Crystal record: Pd2InGe (Pmn21)

This crystal was derived from Pd2InSb (Pmn21; itself made from PtSi by substitution) by replacing Sb by Ge.

VASP relaxed the cell in r2SCAN, with PBE PAW potentials (Ge_d, Pd, In_d), a 500 eV cutoff, Gaussian smearing of 0.1 eV. A copy was also relaxed with PBEsol (VASP) and the machine-learned potential PET-OMAD-S.

Computing times, on virtual CPUs of a shared server
Method | k-points | One run
r2SCAN (VASP) | 10×7×6 | 2.7 min on 4 CPUs
PBEsol (VASP) | 10×7×6 | 4.2 min on 1 CPU
MS2 (VASP) | 10×7×6 | 4 min on 2 CPUs
PET-OMAD-S | n/a | under 1 s on 1 CPU
One run is the wall time to compute the 8-atom cell from scratch, at fixed geometry with those k-points, plus any analysis of its bands, orbitals and charges, which differs between methods.

The density of states is a broadened average over interpolated bands, and can be 20% or more from the value at the Fermi level itself.

Property | r2SCAN | PBEsol | PET-OMAD-S
Formation energy (eV/atom) | −0.483 | −0.497 | −0.511
Volume per atom (Å³) | 17.59 | 17.17 | 17.09
Bulk modulus (GPa) | n/a | n/a | 120
Density of states at E_F (states/eV per atom) | 0.31 | 0.31 | n/a

It has no band gap in r2SCAN.

At 0 K, PET-OMAD-S finds no imaginary vibration in a supercell of 16 atoms.

Orthorhombic, Pmn21 (No. 31), with a = 3.473 Å, b = 6.385 Å, c = 6.347 Å
Pd 2a (0, 0.789, 0.808), 2a (0, 0.225, 0.689)
In 2a (0, 0.454, 0.076)
Ge 2a (0, 0.933, 0.426)